Relaxed structures: AlNbO4

Films of AlNbO4 were cut with (010) or (110) faces. Each has the bulk's composition, and bare surfaces. Indices refer to the conventional cell of the ordered crystal (C2/c). The in-plane lattice was held at the bulk's, and all atoms relaxed.

AlNbO4 (C2/c), relaxed in HSE06 (our DFT code):
{"group": "C2/c", "cell": {"a": 6.269, "b": 10.104, "c": 4.685, "beta": 130.8}, "sites": [["Al", "4e", 0, 0.4089, 0.25], ["Nb", "4e", 0, 0.1321, 0.75], ["O", "8f", 0.1741, 0.296, 0.1576], ["O", "8f", 0.2392, 0.0395, 0.2548]]}

AlNbO4 (C2/c), relaxed in vdW-DF3-opt2 (Quantum ESPRESSO):
{"group": "C2/c", "cell": {"a": 6.326, "b": 10.154, "c": 4.722, "beta": 130.83}, "sites": [["Al", "4e", 0, 0.4082, 0.25], ["Nb", "4e", 0, 0.1323, 0.75], ["O", "8f", 0.1723, 0.2949, 0.1562], ["O", "8f", 0.2388, 0.039, 0.2565]]}

The (010) surface of AlNbO4 (C2/c), 10.1 Å film, relaxed in HSE06 (our DFT code):
24
Lattice="4.7821 0.021 0 -0.5916 4.6468 0 0 0 22.2992" pbc="T T F"
O 0.005 1.186 6.447
O 1.795 3.471 6.447
Al 3.291 2.339 7.016
Nb 1.196 0.005 7.345
O 2.576 1.125 8.027
O 4.006 3.553 8.027
O 0.181 1.081 9.103
O 1.618 3.576 9.103
Nb 3.587 0.016 9.823
Al 0.9 2.329 10.193
O 2.292 1.252 10.71
O 4.289 3.427 10.71
O 4.585 1.103 11.589
O 1.997 3.575 11.589
Al 1.196 0.005 12.106
Nb 3.291 2.339 12.476
O 1.914 1.253 13.196
O -0.114 3.404 13.196
O 4.302 1.229 14.272
O 2.28 3.449 14.272
Nb 0.9 2.329 14.955
Al 3.587 0.016 15.284
O 2.09 1.148 15.853
O -0.291 3.509 15.853

The (010) surface of AlNbO4 (C2/c), 10.1 Å film, relaxed in PBEsol (our DFT code):
24
Lattice="4.8028 -0.0004 0 -0.6149 4.6616 0 0 0 22.2992" pbc="T T F"
O 0.004 1.195 6.471
O 1.783 3.466 6.471
Al 3.295 2.331 7.029
Nb 1.201 0 7.378
O 2.604 1.112 8.069
O 3.985 3.55 8.069
O 0.202 1.084 9.099
O 1.584 3.577 9.099
Nb 3.602 0 9.817
Al 0.893 2.331 10.226
O 2.296 1.236 10.727
O 4.294 3.425 10.727
O 4.601 1.094 11.572
O 1.988 3.567 11.572
Al 1.201 0 12.074
Nb 3.295 2.331 12.482
O 1.891 1.246 13.2
O -0.105 3.415 13.2
O 4.292 1.219 14.23
O 2.297 3.442 14.23
Nb 0.893 2.331 14.921
Al 3.602 0 15.27
O 2.09 1.136 15.828
O -0.304 3.526 15.828

The (010) surface of AlNbO4 (C2/c), 10.1 Å film, relaxed in r2SCAN (our DFT code):
24
Lattice="4.7996 0.0148 0 -0.5998 4.6567 0 0 0 22.2992" pbc="T T F"
O -0.005 1.197 6.434
O 1.805 3.467 6.434
Al 3.3 2.339 7
Nb 1.2 0.004 7.334
O 2.589 1.126 8.022
O 4.011 3.553 8.022
O 0.187 1.093 9.093
O 1.613 3.571 9.093
Nb 3.6 0.011 9.813
Al 0.9 2.332 10.201
O 2.292 1.244 10.711
O 4.308 3.435 10.711
O 4.608 1.107 11.588
O 1.992 3.572 11.588
Al 1.2 0.004 12.098
Nb 3.3 2.339 12.487
O 1.913 1.243 13.207
O -0.113 3.421 13.207
O 4.311 1.224 14.277
O 2.289 3.454 14.277
Nb 0.9 2.332 14.966
Al 3.6 0.011 15.299
O 2.105 1.139 15.866
O -0.305 3.526 15.866

The (010) surface of AlNbO4 (C2/c), 10.1 Å film, relaxed in vdW-DF3-opt2 (Quantum ESPRESSO):
24
Lattice="4.8227 0.0227 0 -0.595 4.6848 0 0 0 22.2992" pbc="T T F"
O 0.004 1.206 6.434
O 1.813 3.49 6.434
Al 3.32 2.359 6.999
Nb 1.206 0.006 7.348
O 2.612 1.134 8.039
O 4.027 3.585 8.039
O 0.202 1.088 9.085
O 1.614 3.608 9.085
Nb 3.617 0.017 9.811
Al 0.908 2.348 10.191
O 2.315 1.272 10.717
O 4.324 3.447 10.717
O 4.622 1.105 11.583
O 2.017 3.614 11.583
Al 1.206 0.006 12.109
Nb 3.32 2.359 12.488
O 1.912 1.266 13.214
O -0.095 3.43 13.214
O 4.325 1.243 14.26
O 2.314 3.476 14.26
Nb 0.908 2.348 14.952
Al 3.617 0.017 15.3
O 2.11 1.148 15.865
O -0.294 3.548 15.865

The (110) surface of AlNbO4 (C2/c), 8.6 Å film, relaxed in HSE06 (our DFT code):
24
Lattice="4.6843 -0.0089 0 -2.04 5.5857 0 0 0 20.5399" pbc="T T F"
O 0.976 4.221 6.248
O 3.051 1.595 6.911
Nb -0.121 2.89 7.03
O 0.641 1.034 7.093
Al 1.907 5.428 7.292
O -1.352 4.171 7.916
Al 1.941 1.434 8.409
O 0.841 2.984 8.576
O 0.95 5.471 8.911
O 3.201 2.217 9.528
O 0.875 0.626 9.713
Nb -0.547 4.15 9.816
Nb 3.971 0.888 10.724
O 2.549 4.412 10.827
O 0.223 2.82 11.012
O 0.434 5.152 11.629
O 2.583 2.054 11.964
Al 1.483 3.604 12.131
O 0.091 0.876 12.624
Al -0.523 5.196 13.248
O 2.783 4.004 13.447
Nb 3.545 2.148 13.51
O 0.373 3.443 13.628
O 2.448 0.817 14.292

The (110) surface of AlNbO4 (C2/c), 8.6 Å film, relaxed in PBEsol (our DFT code):
24
Lattice="4.702 0.0002 0 -2.0369 5.5696 0 0 0 20.5399" pbc="T T F"
O 0.986 4.217 6.241
O 3.066 1.595 6.887
Nb -0.128 2.897 7.039
O 0.652 1.044 7.1
Al 1.924 5.427 7.285
O -1.361 4.177 7.911
Al 1.955 1.452 8.405
O 0.861 3.004 8.594
O 0.972 5.475 8.916
O 3.233 2.239 9.505
O 0.889 0.632 9.718
Nb -0.53 4.149 9.819
Nb 3.977 0.885 10.721
O 2.558 4.401 10.822
O 0.214 2.795 11.035
O 0.438 5.128 11.624
O 2.586 2.03 11.946
Al 1.492 3.582 12.135
O 0.106 0.856 12.629
Al -0.514 5.176 13.255
O 2.795 3.99 13.44
Nb 3.575 2.136 13.501
O 0.381 3.438 13.653
O 2.461 0.816 14.299

The (110) surface of AlNbO4 (C2/c), 8.6 Å film, relaxed in r2SCAN (our DFT code):
24
Lattice="4.6952 -0.006 0 -2.0413 5.6131 0 0 0 20.5399" pbc="T T F"
O 0.98 4.249 6.241
O 3.051 1.606 6.896
Nb -0.128 2.903 7.022
O 0.639 1.031 7.1
Al 1.914 5.452 7.282
O -1.361 4.194 7.908
Al 1.945 1.443 8.403
O 0.855 2.999 8.574
O 0.957 5.504 8.896
O 3.211 2.23 9.515
O 0.886 0.636 9.719
Nb -0.541 4.173 9.814
Nb 3.976 0.893 10.726
O 2.55 4.43 10.821
O 0.224 2.836 11.025
O 0.437 5.175 11.644
O 2.581 2.067 11.966
Al 1.49 3.623 12.137
O 0.102 0.877 12.632
Al -0.52 5.227 13.258
O 2.797 4.034 13.44
Nb 3.563 2.163 13.518
O 0.385 3.46 13.644
O 2.455 0.817 14.299

The (110) surface of AlNbO4 (C2/c), 8.6 Å film, relaxed in vdW-DF3-opt2 (Quantum ESPRESSO):
24
Lattice="4.7224 -0.0095 0 -2.0573 5.6171 0 0 0 20.5399" pbc="T T F"
O 0.979 4.252 6.218
O 3.069 1.61 6.871
Nb -0.141 2.921 7.018
O 0.645 1.051 7.089
Al 1.922 5.461 7.268
O -1.375 4.214 7.901
Al 1.956 1.462 8.398
O 0.859 3.026 8.581
O 0.965 5.518 8.903
O 3.24 2.246 9.503
O 0.895 0.639 9.722
Nb -0.542 4.181 9.818
Nb 3.993 0.884 10.722
O 2.556 4.426 10.818
O 0.211 2.819 11.037
O 0.429 5.165 11.636
O 2.592 2.04 11.959
Al 1.496 3.604 12.142
O 0.104 0.861 12.639
Al -0.528 5.222 13.272
Nb 3.592 2.144 13.522
O 2.806 4.014 13.451
O 0.382 3.456 13.669
O 2.472 0.814 14.322
